Relaxed structures: HfZrGe2

One point defect at a time was put into HfZrGe2: Ge vacancy; Hf vacancy. The perfect cell has 52 atoms. Its lattice was held, and the atoms relaxed.

HfZrGe2 (R-3m), relaxed in r2SCAN+D3(BJ)-ATM:
{"group": "R-3m", "cell": {"a": 3.84, "c": 18.764}, "sites": [["Ge", "6c", 0, 0, 0.251], ["Hf", "3a", 0, 0, 0], ["Zr", "3b", 0, 0, 0.5]]}

A neutral Ge vacancy in HfZrGe2 (R-3m), 52-atom cell, relaxed in r2SCAN:
{"group": "R3", "cell": {"a": 13.89, "c": 18.827}, "sites": [["Ge", "3a", 0, 0, 0.749], ["Ge", "9b", 0.0247, 0.4356, 0.4162], ["Ge", "9b", 0.0268, 0.4369, 0.9175], ["Ge", "9b", 0.051, 0.872, 0.0828], ["Ge", "9b", 0.0512, 0.8718, 0.5842], ["Ge", "9b", 0.1022, 0.7444, 0.4152], ["Ge", "9b", 0.1036, 0.7434, 0.9178], ["Ge", "9b", 0.1788, 0.0509, 0.4151], ["Ge", "9b", 0.1794, 0.0513, 0.918], ["Hf", "3a", 0, 0, 0.0008], ["Hf", "9b", 0.0239, 0.4352, 0.6662], ["Hf", "9b", 0.052, 0.87, 0.335], ["Hf", "9b", 0.1028, 0.7446, 0.6662], ["Hf", "9b", 0.1789, 0.0509, 0.6666], ["Zr", "3a", 0, 0, 0.4993], ["Zr", "9b", 0.0249, 0.4365, 0.1672], ["Zr", "9b", 0.0508, 0.872, 0.8336], ["Zr", "9b", 0.1018, 0.7447, 0.1671], ["Zr", "9b", 0.1827, 0.0521, 0.1648]]}

A neutral Ge vacancy in HfZrGe2 (R-3m), 52-atom cell, relaxed in PBEsol:
{"group": "R3", "cell": {"a": 13.761, "c": 18.622}, "sites": [["Ge", "3a", 0, 0, 0.2508], ["Ge", "9b", 0.0238, 0.5885, 0.9184], ["Ge", "9b", 0.0265, 0.5898, 0.4156], ["Ge", "9b", 0.051, 0.1792, 0.0822], ["Ge", "9b", 0.051, 0.1791, 0.5844], ["Ge", "9b", 0.102, 0.3575, 0.9167], ["Ge", "9b", 0.1033, 0.3599, 0.4161], ["Ge", "9b", 0.1792, 0.1281, 0.9172], ["Ge", "9b", 0.1792, 0.1283, 0.416], ["Hf", "3a", 0, 0, 0.9993], ["Hf", "9b", 0.0248, 0.5887, 0.667], ["Hf", "9b", 0.0507, 0.1791, 0.3332], ["Hf", "9b", 0.1017, 0.3574, 0.6671], ["Hf", "9b", 0.18, 0.1286, 0.6659], ["Zr", "3a", 0, 0, 0.5005], ["Zr", "9b", 0.024, 0.589, 0.1662], ["Zr", "9b", 0.0517, 0.1812, 0.8344], ["Zr", "9b", 0.103, 0.3581, 0.1662], ["Zr", "9b", 0.179, 0.1284, 0.1668]]}

A neutral Hf vacancy in HfZrGe2 (R-3m), 52-atom cell, relaxed in r2SCAN:
{"group": "R-3", "cell": {"a": 13.89, "c": 18.827}, "sites": [["Ge", "6c", 0, 0, 0.2509], ["Ge", "18f", 0.0257, 0.4361, 0.4156], ["Ge", "18f", 0.0259, 0.4365, 0.9176], ["Ge", "18f", 0.0496, 0.8761, 0.0792], ["Ge", "18f", 0.0506, 0.8705, 0.5837], ["Hf", "18f", 0.0265, 0.4363, 0.6663], ["Hf", "18f", 0.0509, 0.8716, 0.3333], ["Zr", "3b", 0, 0, 0.5], ["Zr", "18f", 0.0244, 0.4348, 0.167], ["Zr", "18f", 0.0513, 0.8723, 0.8341]]}

A neutral Hf vacancy in HfZrGe2 (R-3m), 52-atom cell, relaxed in PBEsol:
{"group": "R-3", "cell": {"a": 13.761, "c": 18.622}, "sites": [["Ge", "6c", 0, 0, 0.2508], ["Ge", "18f", 0.0257, 0.5896, 0.4158], ["Ge", "18f", 0.0261, 0.5893, 0.9174], ["Ge", "18f", 0.0484, 0.1692, 0.0772], ["Ge", "18f", 0.0498, 0.1804, 0.583], ["Hf", "18f", 0.0258, 0.5901, 0.6663], ["Hf", "18f", 0.0502, 0.1789, 0.3336], ["Zr", "3b", 0, 0, 0.5], ["Zr", "18f", 0.0227, 0.5886, 0.1679], ["Zr", "18f", 0.0513, 0.1792, 0.8337]]}

A neutral Hf vacancy in HfZrGe2 (R-3m), 52-atom cell, relaxed in r2SCAN+D3(BJ)-ATM:
{"group": "R-3", "cell": {"a": 13.845, "c": 18.764}, "sites": [["Ge", "6c", 0, 0, 0.2509], ["Ge", "18f", 0.0257, 0.4361, 0.4156], ["Ge", "18f", 0.0259, 0.4364, 0.9176], ["Ge", "18f", 0.0494, 0.8767, 0.0788], ["Ge", "18f", 0.0504, 0.8703, 0.5836], ["Hf", "18f", 0.0265, 0.4363, 0.6663], ["Hf", "18f", 0.0508, 0.8715, 0.3333], ["Zr", "3b", 0, 0, 0.5], ["Zr", "18f", 0.0241, 0.4347, 0.1672], ["Zr", "18f", 0.0513, 0.8723, 0.8341]]}
